Trigonal Zr4C2SeS from first principles

This crystal was modelled from Zr2CS (P63/mmc) by making a 2 + 2 superlattice of S and Se (0001) planes.

Method
We optimised the atoms and lattice with plane-wave r2SCAN in VASP, keeping the symmetry. For comparison we relaxed it with PBEsol (GPAW) and the machine-learned potential MACE-MPA-0.

Computing times, on virtual CPUs of a shared Intel Xeon server
Method | k-points | One run
r2SCAN (VASP) | 11×11×1 | not given
r2SCAN (GPAW) | 11×11×1 | 4.8 min on 8 CPUs
PBEsol (GPAW) | 11×11×1 | 2.5 min on 8 CPUs
MACE-MPA-0 | n/a | under 1 s on 1 CPU
One run is the wall time to compute the 16-atom cell from scratch, at fixed geometry with those k-points, plus any analysis of its bands, orbitals and charges, which differs between methods.

The formation energy's elemental references include diamond-cubic C and the S8 molecule. The density of states is a broadened average over interpolated bands, and can be 20% or more from the value at the Fermi level itself. The k-mesh alone can make changes of about 3% in the density of states, so its trend here is hardly resolved.

Structure
data_Zr4C2SeS
_symmetry_space_group_name_H-M 'P-3m1'
_symmetry_Int_Tables_number 164
_cell_length_a 3.453
_cell_length_b 3.453
_cell_length_c 24.788
_cell_angle_alpha 90
_cell_angle_beta 90
_cell_angle_gamma 120
loop_
_atom_site_label
_atom_site_fract_x
_atom_site_fract_y
_atom_site_fract_z
C1 0 0 0
C2 0 0 0.5
C3 0 0 0.2551
Se1 0.6667 0.3333 0.1275
S1 0.3333 0.6667 0.3775
Zr1 0.3333 0.6667 0.0489
Zr2 0.6667 0.3333 0.4509
Zr3 0.3333 0.6667 0.2062
Zr4 0.6667 0.3333 0.3042

Stability
At 0 K, MACE-MPA-0 finds no imaginary vibration in a supercell of 64 atoms.

Properties
Property | r2SCAN | PBEsol | MACE-MPA-0
Formation energy (eV/atom) | −1.509 | −1.427 | −1.289
Volume per atom (Å³) | 16.00 | 15.44 | 16.06
Bulk modulus (GPa) | n/a | n/a | 161
Density of states within 0.4 eV of E_F (states/eV per atom) | 0.22 | 0.21 | n/a

It has no band gap in r2SCAN, and the states at the Fermi level are mainly Zr d.